Relaxed structures: GaAl3As4

One point defect at a time was put into GaAl3As4: Al-on-Ga antisite; Ga interstitial. The perfect cell has 64 atoms. Its lattice was held, and the atoms relaxed.

A neutral Al-on-Ga antisite in GaAl3As4 (Amm2), 64-atom cell, relaxed in r2SCAN:
{"group": "Fmm2", "cell": {"a": 16.056, "b": 16.065, "c": 22.684}, "sites": [["Al", "4a", 0, 0, 0.1251], ["Al", "4a", 0, 0, 0.3749], ["Al", "4a", 0, 0, 0.6251], ["Al", "8b", 0.25, 0.25, 0.3751], ["Al", "8c", 0, 0.25, 0.1251], ["Al", "8d", 0.2499, 0, 0.875], ["Al", "16e", 0.1247, 0.125, 0.75], ["Al", "16e", 0.1248, 0.125, 0.25], ["Al", "16e", 0.1252, 0.1251, 0.5], ["Al", "16e", 0.1254, 0.125, 0], ["As", "8c", 0, 0.1249, 0.4376], ["As", "8c", 0, 0.1249, 0.9377], ["As", "8c", 0, 0.125, 0.1875], ["As", "8c", 0, 0.125, 0.6874], ["As", "8d", 0.1248, 0, 0.5624], ["As", "8d", 0.1248, 0, 0.0624], ["As", "8d", 0.1251, 0, 0.3124], ["As", "8d", 0.1251, 0, 0.8124], ["As", "16e", 0.1248, 0.25, 0.0624], ["As", "16e", 0.1252, 0.25, 0.3124], ["As", "16e", 0.2499, 0.125, 0.4374], ["As", "16e", 0.25, 0.125, 0.6877], ["Ga", "4a", 0, 0, 0.875], ["Ga", "8b", 0.25, 0.25, 0.1249], ["Ga", "8c", 0, 0.2499, 0.875], ["Ga", "8d", 0.25, 0, 0.6249]]}

A neutral Al-on-Ga antisite in GaAl3As4 (Amm2), 64-atom cell, relaxed in PBEsol:
{"group": "Fmm2", "cell": {"a": 16.044, "b": 16.056, "c": 22.659}, "sites": [["Al", "4a", 0, 0, 0.1251], ["Al", "4a", 0, 0, 0.3749], ["Al", "4a", 0, 0, 0.6251], ["Al", "8b", 0.25, 0.25, 0.3751], ["Al", "8c", 0, 0.25, 0.1251], ["Al", "8d", 0.2499, 0, 0.875], ["Al", "16e", 0.1247, 0.125, 0.75], ["Al", "16e", 0.1248, 0.125, 0.25], ["Al", "16e", 0.1252, 0.1251, 0.5001], ["Al", "16e", 0.1253, 0.125, 0], ["As", "8c", 0, 0.1249, 0.9376], ["As", "8c", 0, 0.125, 0.1875], ["As", "8c", 0, 0.125, 0.6874], ["As", "8c", 0, 0.1251, 0.4376], ["As", "8d", 0.1249, 0, 0.5624], ["As", "8d", 0.1249, 0, 0.0624], ["As", "8d", 0.125, 0, 0.8125], ["As", "8d", 0.1251, 0, 0.3124], ["As", "16e", 0.125, 0.25, 0.0625], ["As", "16e", 0.1251, 0.25, 0.3124], ["As", "16e", 0.2499, 0.125, 0.4374], ["As", "16e", 0.2499, 0.125, 0.6876], ["Ga", "4a", 0, 0, 0.875], ["Ga", "8b", 0.25, 0.25, 0.125], ["Ga", "8c", 0, 0.2498, 0.875], ["Ga", "8d", 0.25, 0, 0.625]]}

A neutral Ga interstitial in GaAl3As4 (Amm2), 64-atom cell, relaxed in r2SCAN:
{"group": "Fmm2", "cell": {"a": 16.056, "b": 16.065, "c": 22.684}, "sites": [["Al", "8c", 0, 0.1234, 0.2498], ["Al", "8c", 0, 0.1322, 0.7537], ["Al", "8d", 0.1234, 0, 0.1253], ["Al", "8d", 0.125, 0, 0.3751], ["Al", "8d", 0.1263, 0, 0.8757], ["Al", "8d", 0.1333, 0, 0.6209], ["Al", "16e", 0.125, 0.2489, 0.1244], ["Al", "16e", 0.1256, 0.2492, 0.3757], ["Al", "16e", 0.2491, 0.1261, 0.9992], ["As", "4a", 0, 0, 0.0624], ["As", "4a", 0, 0, 0.3128], ["As", "4a", 0, 0, 0.5611], ["As", "4a", 0, 0, 0.8143], ["As", "8b", 0.25, 0.25, 0.0623], ["As", "8b", 0.25, 0.25, 0.3132], ["As", "8c", 0, 0.245, 0.3147], ["As", "8c", 0, 0.2498, 0.0627], ["As", "8d", 0.2444, 0, 0.0598], ["As", "8d", 0.2497, 0, 0.313], ["As", "16e", 0.1243, 0.1249, 0.1873], ["As", "16e", 0.1246, 0.1255, 0.937], ["As", "16e", 0.1258, 0.1245, 0.4376], ["As", "16e", 0.1269, 0.1264, 0.6876], ["Ga", "4a", 0, 0, 0.6866], ["Ga", "8c", 0, 0.1251, 0.0001], ["Ga", "8c", 0, 0.1267, 0.4993], ["Ga", "16e", 0.248, 0.125, 0.251]]}

A neutral Ga interstitial in GaAl3As4 (Amm2), 64-atom cell, relaxed in PBEsol:
{"group": "Fmm2", "cell": {"a": 16.044, "b": 16.056, "c": 22.659}, "sites": [["Al", "8c", 0, 0.1232, 0.2496], ["Al", "8c", 0, 0.1331, 0.754], ["Al", "8d", 0.1232, 0, 0.1254], ["Al", "8d", 0.1251, 0, 0.3751], ["Al", "8d", 0.1262, 0, 0.8755], ["Al", "8d", 0.1338, 0, 0.6205], ["Al", "16e", 0.1248, 0.2492, 0.1245], ["Al", "16e", 0.1259, 0.2491, 0.3758], ["Al", "16e", 0.2489, 0.1263, 0.9991], ["As", "4a", 0, 0, 0.0622], ["As", "4a", 0, 0, 0.3129], ["As", "4a", 0, 0, 0.5613], ["As", "4a", 0, 0, 0.8137], ["As", "8b", 0.25, 0.25, 0.0625], ["As", "8b", 0.25, 0.25, 0.3129], ["As", "8c", 0, 0.2441, 0.3151], ["As", "8c", 0, 0.2499, 0.0626], ["As", "8d", 0.2436, 0, 0.0594], ["As", "8d", 0.2497, 0, 0.3128], ["As", "16e", 0.1243, 0.1255, 0.937], ["As", "16e", 0.1246, 0.125, 0.1873], ["As", "16e", 0.1257, 0.1244, 0.4378], ["As", "16e", 0.1266, 0.1259, 0.6876], ["Ga", "4a", 0, 0, 0.6869], ["Ga", "8c", 0, 0.1252, 0.0002], ["Ga", "8c", 0, 0.1265, 0.4995], ["Ga", "16e", 0.2483, 0.1249, 0.251]]}
